Crystal record: SnPb5SeTe2S3 (Pm)

This crystal was built from SnGe5SeTe5 (Pm; itself made from GeTe by substitution) by replacing Ge by Pb, then replacing 60% of the Te by S in an ordered pattern.

HSE06: hybrid DFT (VASP), gave the structure
r2SCAN: meta-GGA DFT (VASP), relaxed for itself

Computing times, on virtual CPUs of a shared Intel Xeon server
Method | k-points | One run
HSE06 (VASP) | 2×3×2 | 4.5 min on 16 CPUs
r2SCAN (VASP) | 4×6×3 | 4.1 min on 4 CPUs
r2SCAN-L (VASP) | 4×6×3 | 5.9 min on 2 CPUs
r2SCAN50 (VASP) | 2×3×2 | 3.1 min on 16 CPUs
One run is the wall time to compute the 12-atom cell from scratch, at fixed geometry with those k-points, plus any analysis of its bands, orbitals and charges, which differs between methods. Semilocal runs correct the energies, forces and stresses of HSE06 (VASP) for a coarse k-mesh, and a single run's time leaves them out.

Spin-orbit coupling is left out of the properties listed below, though the crystal holds Pb and Te. The formation energy's elemental references include the S8 molecule. The HSE06 k-mesh is coarse, which can put its gap about 0.1 eV off.

data_SnPb5SeTe2S3
_symmetry_space_group_name_H-M 'Pm'
_symmetry_Int_Tables_number 6
_cell_length_a 7.905
_cell_length_b 4.333
_cell_length_c 10.816
_cell_angle_alpha 90
_cell_angle_beta 91.71
_cell_angle_gamma 90
loop_
_atom_site_label
_atom_site_fract_x
_atom_site_fract_y
_atom_site_fract_z
Pb1 0.007 0 0.0178
Pb2 0.701 0 0.3361
Pb3 0.359 0 0.6801
Pb4 0.5255 0.5 0.9887
Pb5 0.8516 0.5 0.6435
Se1 0.8319 0.5 0.1666
Sn1 0.1765 0.5 0.3104
S1 0.2895 0 0.1797
S2 0.9707 0 0.5046
S3 0.6373 0 0.8448
Te1 0.49 0.5 0.4894
Te2 0.16 0.5 0.838

Property | Method and value
Band gap (eV) | HSE06 gives 0.73, r2SCAN gives 0.64
Formation energy (eV/atom) | HSE06 gives −0.456, r2SCAN gives −0.531
Volume per atom (Å³) | HSE06 gives 30.86, r2SCAN gives 30.87

In HSE06 the gap is indirect. r2SCAN50 typically makes a semiconductor's gap 2.2 eV too wide. The hybrid r2SCAN50 in the program VASP disagrees on the band gap, giving 2.29 eV. PBEsol in the program VASP disagrees on the band gap, giving 0.33 eV. mBJ in the program VASP has no result, as it failed a test of convergence.

At 0 K, the machine-learned potential PET-OMat-S finds no imaginary vibration in a supercell of 24 atoms. Its HSE06 energy of mixing from SnPb5SeTe5 and SnPb5SeS5 in the Pm structure is +39 meV/atom.